Relaxed structures: Mn8Ge

Biaxial strain was applied to Mn8Ge in the (001) plane. Positive strain is tensile. The atoms and the rest of the lattice relaxed, so that the only stress is the imposed one.

Mn8Ge (I4/mmm), relaxed in HSE06:
{"group": "I4/mmm", "cell": {"a": 7.396, "c": 3.5}, "sites": [["Ge", "2a", 0, 0, 0], ["Mn", "8h", 0.1799, 0.1799, 0.5], ["Mn", "8i", 0, 0.3442, 0]]}

Mn8Ge (I4/mmm), relaxed in HSEsol:
{"group": "I4/mmm", "cell": {"a": 7.34, "c": 3.468}, "sites": [["Ge", "2a", 0, 0, 0], ["Mn", "8h", 0.1799, 0.1799, 0.5], ["Mn", "8i", 0, 0.3444, 0]]}

Mn8Ge (I4/mmm), -1.6% biaxial strain in the (001) plane, relaxed in r2SCAN:
{"group": "I4/mmm", "cell": {"a": 7.332, "c": 3.582}, "sites": [["Ge", "2a", 0, 0, 0], ["Mn", "8h", 0.1761, 0.1761, 0.5], ["Mn", "8i", 0, 0.3439, 0]]}

Mn8Ge (I4/mmm), -1.6% biaxial strain in the (001) plane, relaxed in PBEsol:
{"group": "I4/mmm", "cell": {"a": 7.309, "c": 3.569}, "sites": [["Ge", "2a", 0, 0, 0], ["Mn", "8h", 0.1751, 0.1751, 0.5], ["Mn", "8i", 0, 0.3435, 0]]}

Mn8Ge (I4/mmm), -1.6% biaxial strain in the (001) plane, relaxed in HSE06:
{"group": "I4/mmm", "cell": {"a": 7.279, "c": 3.558}, "sites": [["Ge", "2a", 0, 0, 0], ["Mn", "8h", 0.1788, 0.1788, 0.5], ["Mn", "8i", 0, 0.3439, 0]]}

Mn8Ge (I4/mmm), -1.6% biaxial strain in the (001) plane, relaxed in HSEsol:
{"group": "I4/mmm", "cell": {"a": 7.221, "c": 3.529}, "sites": [["Ge", "2a", 0, 0, 0], ["Mn", "8h", 0.1791, 0.1791, 0.5], ["Mn", "8i", 0, 0.3443, 0]]}

Mn8Ge (I4/mmm), -0.8% biaxial strain in the (001) plane, relaxed in r2SCAN:
{"group": "I4/mmm", "cell": {"a": 7.391, "c": 3.548}, "sites": [["Ge", "2a", 0, 0, 0], ["Mn", "8h", 0.1766, 0.1766, 0.5], ["Mn", "8i", 0, 0.3438, 0]]}

Mn8Ge (I4/mmm), -0.8% biaxial strain in the (001) plane, relaxed in PBEsol:
{"group": "I4/mmm", "cell": {"a": 7.368, "c": 3.534}, "sites": [["Ge", "2a", 0, 0, 0], ["Mn", "8h", 0.1756, 0.1756, 0.5], ["Mn", "8i", 0, 0.3435, 0]]}

Mn8Ge (I4/mmm), -0.8% biaxial strain in the (001) plane, relaxed in HSE06:
{"group": "I4/mmm", "cell": {"a": 7.338, "c": 3.528}, "sites": [["Ge", "2a", 0, 0, 0], ["Mn", "8h", 0.1793, 0.1793, 0.5], ["Mn", "8i", 0, 0.344, 0]]}

Mn8Ge (I4/mmm), -0.8% biaxial strain in the (001) plane, relaxed in HSEsol:
{"group": "I4/mmm", "cell": {"a": 7.28, "c": 3.499}, "sites": [["Ge", "2a", 0, 0, 0], ["Mn", "8h", 0.1796, 0.1796, 0.5], ["Mn", "8i", 0, 0.3444, 0]]}

Mn8Ge (I4/mmm), +0.8% biaxial strain in the (001) plane, relaxed in r2SCAN:
{"group": "I4/mmm", "cell": {"a": 7.51, "c": 3.472}, "sites": [["Ge", "2a", 0, 0, 0], ["Mn", "8h", 0.1771, 0.1771, 0.5], ["Mn", "8i", 0, 0.3436, 0]]}

Mn8Ge (I4/mmm), +0.8% biaxial strain in the (001) plane, relaxed in PBEsol:
{"group": "I4/mmm", "cell": {"a": 7.487, "c": 3.462}, "sites": [["Ge", "2a", 0, 0, 0], ["Mn", "8h", 0.1762, 0.1762, 0.5], ["Mn", "8i", 0, 0.3434, 0]]}

Mn8Ge (I4/mmm), +0.8% biaxial strain in the (001) plane, relaxed in HSE06:
{"group": "I4/mmm", "cell": {"a": 7.456, "c": 3.465}, "sites": [["Ge", "2a", 0, 0, 0], ["Mn", "8h", 0.1801, 0.1801, 0.5], ["Mn", "8i", 0, 0.3442, 0]]}

Mn8Ge (I4/mmm), +0.8% biaxial strain in the (001) plane, relaxed in HSEsol:
{"group": "I4/mmm", "cell": {"a": 7.397, "c": 3.434}, "sites": [["Ge", "2a", 0, 0, 0], ["Mn", "8h", 0.18, 0.18, 0.5], ["Mn", "8i", 0, 0.3444, 0]]}

Mn8Ge (I4/mmm), +1.6% biaxial strain in the (001) plane, relaxed in r2SCAN:
{"group": "I4/mmm", "cell": {"a": 7.57, "c": 3.434}, "sites": [["Ge", "2a", 0, 0, 0], ["Mn", "8h", 0.1772, 0.1772, 0.5], ["Mn", "8i", 0, 0.3435, 0]]}

Mn8Ge (I4/mmm), +1.6% biaxial strain in the (001) plane, relaxed in PBEsol:
{"group": "I4/mmm", "cell": {"a": 7.546, "c": 3.425}, "sites": [["Ge", "2a", 0, 0, 0], ["Mn", "8h", 0.1764, 0.1764, 0.5], ["Mn", "8i", 0, 0.3433, 0]]}

Mn8Ge (I4/mmm), +1.6% biaxial strain in the (001) plane, relaxed in HSE06:
{"group": "I4/mmm", "cell": {"a": 7.516, "c": 3.428}, "sites": [["Ge", "2a", 0, 0, 0], ["Mn", "8h", 0.18, 0.18, 0.5], ["Mn", "8i", 0, 0.344, 0]]}

Mn8Ge (I4/mmm), +1.6% biaxial strain in the (001) plane, relaxed in HSEsol:
{"group": "I4/mmm", "cell": {"a": 7.456, "c": 3.396}, "sites": [["Ge", "2a", 0, 0, 0], ["Mn", "8h", 0.1799, 0.1799, 0.5], ["Mn", "8i", 0, 0.3443, 0]]}

Mn8Ge (I4/mmm), +1.6% biaxial strain in the (001) plane, other dimensions held, relaxed in r2SCAN:
{"group": "I4/mmm", "cell": {"a": 7.57, "c": 3.512}, "sites": [["Ge", "2a", 0, 0, 0], ["Mn", "8h", 0.1784, 0.1784, 0.5], ["Mn", "8i", 0, 0.3444, 0]]}

Mn8Ge (I4/mmm), +1.6% biaxial strain in the (001) plane, other dimensions held, relaxed in PBEsol:
{"group": "I4/mmm", "cell": {"a": 7.546, "c": 3.498}, "sites": [["Ge", "2a", 0, 0, 0], ["Mn", "8h", 0.1773, 0.1773, 0.5], ["Mn", "8i", 0, 0.3441, 0]]}

Mn8Ge (I4/mmm), +1.6% biaxial strain in the (001) plane, other dimensions held, relaxed in HSE06:
{"group": "I4/mmm", "cell": {"a": 7.516, "c": 3.498}, "sites": [["Ge", "2a", 0, 0, 0], ["Mn", "8h", 0.1809, 0.1809, 0.5], ["Mn", "8i", 0, 0.3446, 0]]}

Mn8Ge (I4/mmm), +1.6% biaxial strain in the (001) plane, other dimensions held, relaxed in HSEsol:
{"group": "I4/mmm", "cell": {"a": 7.456, "c": 3.468}, "sites": [["Ge", "2a", 0, 0, 0], ["Mn", "8h", 0.181, 0.181, 0.5], ["Mn", "8i", 0, 0.3449, 0]]}
